Relaxed structures: CaNi4O8

Biaxial strain was applied to CaNi4O8 in the (0001) plane. Positive strain is tensile. Indices refer to the conventional cell of the ordered crystal (R-3m). The atoms and the rest of the lattice relaxed, so that the only stress is the imposed one.

CaNi4O8 (R-3m), -1.2% biaxial strain in the (0001) plane, spin-polarized, relaxed in PBE (VASP):
{"group": "R-3m", "cell": {"a": 5.671, "c": 16.866}, "sites": [["Ca", "3b", 0, 0, 0.5], ["Ni", "3a", 0, 0, 0], ["Ni", "9e", 0, 0.5, 0], ["O", "6c", 0, 0, 0.2758], ["O", "18h", 0.0147, 0.5074, 0.2737]]}

CaNi4O8 (R-3m), -2.4% biaxial strain in the (0001) plane, spin-polarized, relaxed in PBE (VASP):
{"group": "R-3m", "cell": {"a": 5.602, "c": 17.003}, "sites": [["Ca", "3b", 0, 0, 0.5], ["Ni", "3a", 0, 0, 0], ["Ni", "9e", 0, 0.5, 0], ["O", "6c", 0, 0, 0.2754], ["O", "18h", 0.0136, 0.5068, 0.2733]]}

CaNi4O8 (R-3m), -3.6% biaxial strain in the (0001) plane, spin-polarized, relaxed in PBE (VASP):
{"group": "R-3m", "cell": {"a": 5.533, "c": 17.136}, "sites": [["Ca", "3b", 0, 0, 0.5], ["Ni", "3a", 0, 0, 0], ["Ni", "9e", 0, 0.5, 0], ["O", "6c", 0, 0, 0.2749], ["O", "18h", 0.0124, 0.5062, 0.2729]]}

CaNi4O8 (R-3m), -3.6% biaxial strain in the (0001) plane, other dimensions held, spin-polarized, relaxed in PBE (VASP):
{"group": "R-3m", "cell": {"a": 5.533, "c": 16.729}, "sites": [["Ca", "3b", 0, 0, 0.5], ["Ni", "3a", 0, 0, 0], ["Ni", "9e", 0, 0.5, 0], ["O", "6c", 0, 0, 0.2733], ["O", "18h", 0.011, 0.5055, 0.272]]}
